Crystal record: LuVAsO (Pmma)

The starting structure is a calculated one from the Open Quantum Materials Database.

r2SCAN: meta-GGA DFT (our DFT code), gave the structure
HSE06: hybrid DFT (our DFT code), at the r2SCAN geometry
PBEsol: plane-wave DFT (our DFT code), relaxed for itself
SevenNet-l3i5: machine-learned potential, relaxed for itself

Computing times, on virtual CPUs of a shared AMD EPYC server
Method | k-points | One run
r2SCAN (our DFT code) | 5×4×4 | 97 s on 2 CPUs
r2SCAN (VASP) | 5×4×4 | not given
PBEsol (our DFT code) | 5×4×4 | 1.7 min on 1 CPU
SCAN+rVV10 (VASP) | 5×4×4 | not given
r2SCAN+D3(BJ) (our DFT code) | 5×4×4 | 51 s on 2 CPUs
HSE06 (our DFT code) | 3×2×2 | 1.9 min on 2 CPUs
B1WC (VASP) | 3×2×2 | not given
HSE06 (VASP) | 3×2×2 | not given
SevenNet-l3i5 | n/a | under 1 s on 1 CPU
PBEsol+DMFT (w2dynamics) | 8×6×6 | not given
One run is the wall time to compute the 16-atom cell from scratch, at fixed geometry with those k-points, plus any analysis of its bands, orbitals and charges, which differs between methods. DMFT's k-points and times are for primitive cells, which can have fewer atoms, and one run covers its bands and all the iterations of its loop.

Bulk LuVAsO was computed with one antiparallel order, which can lower its symmetry. At its relaxed geometry under PBEsol, the parallel order ends about 100 meV per magnetic atom higher, and no other order was tried.

Property | Method and value
Band gap (eV) | r2SCAN gives 0.46, HSE06 gives 1.19, PBEsol gives 0.00
Formation energy (eV/atom) | r2SCAN gives −1.932, PBEsol gives −1.595
Volume per atom (Å³) | r2SCAN gives 17.89, PBEsol gives 17.20, SevenNet-l3i5 gives 17.70
Bulk modulus (GPa) | PBEsol gives 102, SevenNet-l3i5 gives 105
Harmonic-mean electron mass (m_e) | r2SCAN gives 1.192
Harmonic-mean hole mass (m_e) | r2SCAN gives 1.23
Shear modulus (GPa) | PBEsol gives 20, SevenNet-l3i5 gives 33
Debye temperature from elasticity (K) | PBEsol gives 212, SevenNet-l3i5 gives 269

In r2SCAN the gap is indirect; the valence edge is mainly V d; the conduction edge is mainly Lu d and V d. Dynamical mean-field theory (PBEsol+DMFT in w2dynamics; U = 5.8 eV and J = 0.64 eV on V d; a static U of 2 eV on As p and 8 eV on O p; no 4f states) describes the paramagnet at 600 K. Such results depend on U and J, and a gap is typically 0.6 eV off. The paramagnet is an insulator, whose states are 76% V d just below the gap and 49% just above. It has a gap of about 0.6 eV and unscreened d moments of up to 2.9 μB.

At 0 K, PBEsol finds it unstable, with imaginary vibration at the zone centre (down to 84i cm⁻¹).

Orthorhombic, Pmma (No. 51), with a = 5.721 Å, b = 4.063 Å, c = 6.158 Å
O 2f (1/4, 1/2, 0.260)
V 2d (0, 1/2, 1/2)
As 2e (1/4, 0, 0.709)
Lu 2e (1/4, 0, 0.172)

Lu has 3 As at 2.85 to 2.95 and 2 O at 2.10 Å; V has 4 As at 2.80 and 2 O at 2.06 Å.